Relaxed structures: NbWS3Se

Biaxial strain was applied to NbWS3Se in the (0001) plane. Positive strain is tensile. The atoms and the rest of the lattice relaxed, so that the only stress is the imposed one.

NbWS3Se (P3m1), -2.4% biaxial strain in the (0001) plane, relaxed in PBE+D3(BJ) (GPAW):
{"group": "P3m1", "cell": {"a": 3.179, "c": 12.182}, "sites": [["Nb", "1a", 0, 0, 0.2521], ["S", "1a", 0, 0, 0.6158], ["S", "1c", "2/3", "1/3", 0.12], ["S", "1c", "2/3", "1/3", 0.3839], ["Se", "1a", 0, 0, 0.8853], ["W", "1c", "2/3", "1/3", 0.7429]]}

NbWS3Se (P3m1), -1.2% biaxial strain in the (0001) plane, relaxed in PBE+D3(BJ) (GPAW):
{"group": "P3m1", "cell": {"a": 3.218, "c": 12.15}, "sites": [["Nb", "1a", 0, 0, 0.2521], ["S", "1a", 0, 0, 0.6167], ["S", "1c", "2/3", "1/3", 0.1208], ["S", "1c", "2/3", "1/3", 0.383], ["Se", "1a", 0, 0, 0.8845], ["W", "1c", "2/3", "1/3", 0.7429]]}

NbWS3Se (P3m1), +1.2% biaxial strain in the (0001) plane, relaxed in PBE+D3(BJ) (GPAW):
{"group": "P3m1", "cell": {"a": 3.296, "c": 12.071}, "sites": [["Nb", "1a", 0, 0, 0.2521], ["S", "1a", 0, 0, 0.6182], ["S", "1c", "2/3", "1/3", 0.1224], ["S", "1c", "2/3", "1/3", 0.3816], ["Se", "1a", 0, 0, 0.883], ["W", "1c", "2/3", "1/3", 0.7427]]}

NbWS3Se (P3m1), +2.4% biaxial strain in the (0001) plane, relaxed in PBE+D3(BJ) (GPAW):
{"group": "P3m1", "cell": {"a": 3.335, "c": 12.026}, "sites": [["Nb", "1a", 0, 0, 0.2521], ["S", "1a", 0, 0, 0.6189], ["S", "1c", "2/3", "1/3", 0.1231], ["S", "1c", "2/3", "1/3", 0.381], ["Se", "1a", 0, 0, 0.8823], ["W", "1c", "2/3", "1/3", 0.7426]]}

NbWS3Se (P3m1), +2.4% biaxial strain in the (0001) plane, other dimensions held, relaxed in PBE+D3(BJ) (GPAW):
{"group": "P3m1", "cell": {"a": 3.335, "c": 12.114}, "sites": [["Nb", "1a", 0, 0, 0.2521], ["S", "1a", 0, 0, 0.6197], ["S", "1c", "2/3", "1/3", 0.1238], ["S", "1c", "2/3", "1/3", 0.3802], ["Se", "1a", 0, 0, 0.8815], ["W", "1c", "2/3", "1/3", 0.7427]]}
